Relaxed structures: Sc3Cu4Si2

One point defect at a time was put into Sc3Cu4Si2: Si vacancy; Cu-on-Si antisite. The perfect cell has 27 atoms. Its lattice was held, and the atoms relaxed.

A neutral Si vacancy in Sc3Cu4Si2 (P-62m), 27-atom cell, relaxed in r2SCAN:
{"group": "R3", "cell": {"a": 11.06, "c": 11.776}, "sites": [["Cu", "9b", 0.0001, 0.6662, 0.0002], ["Cu", "9b", 0.1543, 0.7549, 0.8334], ["Cu", "9b", 0.1631, 0.7498, 0.1662], ["Cu", "9b", 0.1666, 0.7521, 0.5007], ["Sc", "9b", 0.0572, 0.1954, 0.0058], ["Sc", "9b", 0.0575, 0.1944, 0.6654], ["Sc", "9b", 0.0576, 0.1965, 0.3286], ["Si", "3a", 0, 0, 0.4948], ["Si", "3a", 0, 0, 0.8379], ["Si", "9b", 0.0002, 0.3343, 0.1666]]}

A neutral Si vacancy in Sc3Cu4Si2 (P-62m), 27-atom cell, relaxed in PBEsol:
{"group": "R3", "cell": {"a": 10.966, "c": 11.711}, "sites": [["Cu", "9b", 0.0002, 0.666, 0.0002], ["Cu", "9b", 0.155, 0.7545, 0.8334], ["Cu", "9b", 0.1627, 0.7494, 0.1662], ["Cu", "9b", 0.1657, 0.7515, 0.5008], ["Sc", "9b", 0.057, 0.1951, 0.0058], ["Sc", "9b", 0.0571, 0.1958, 0.3282], ["Sc", "9b", 0.0572, 0.1943, 0.6656], ["Si", "3a", 0, 0, 0.4951], ["Si", "3a", 0, 0, 0.8377], ["Si", "9b", 0.0003, 0.3349, 0.1665]]}

A neutral Cu-on-Si antisite in Sc3Cu4Si2 (P-62m), 27-atom cell, relaxed in r2SCAN:
{"group": "R3", "cell": {"a": 11.06, "c": 11.776}, "sites": [["Cu", "3a", 0, 0, 0.1674], ["Cu", "9b", 0.0003, 0.6663, 0], ["Cu", "9b", 0.1566, 0.7507, 0.8327], ["Cu", "9b", 0.1629, 0.7492, 0.1675], ["Cu", "9b", 0.1646, 0.7499, 0.4997], ["Sc", "9b", 0.0573, 0.1968, 0.3328], ["Sc", "9b", 0.0575, 0.1958, 0.0015], ["Sc", "9b", 0.0583, 0.1952, 0.6657], ["Si", "3a", 0, 0, 0.498], ["Si", "3a", 0, 0, 0.8348], ["Si", "9b", 0.0001, 0.333, 0.8334]]}

A neutral Cu-on-Si antisite in Sc3Cu4Si2 (P-62m), 27-atom cell, relaxed in PBEsol:
{"group": "R3", "cell": {"a": 10.966, "c": 11.711}, "sites": [["Cu", "3a", 0, 0, 0.1673], ["Cu", "9b", 0.0001, 0.6659, 0], ["Cu", "9b", 0.1567, 0.7509, 0.8328], ["Cu", "9b", 0.1625, 0.7488, 0.1671], ["Cu", "9b", 0.1639, 0.7496, 0.5002], ["Sc", "9b", 0.057, 0.1965, 0.3324], ["Sc", "9b", 0.0576, 0.1958, 0.0017], ["Sc", "9b", 0.0578, 0.195, 0.6658], ["Si", "3a", 0, 0, 0.4978], ["Si", "3a", 0, 0, 0.835], ["Si", "9b", 0.0007, 0.3336, 0.5]]}
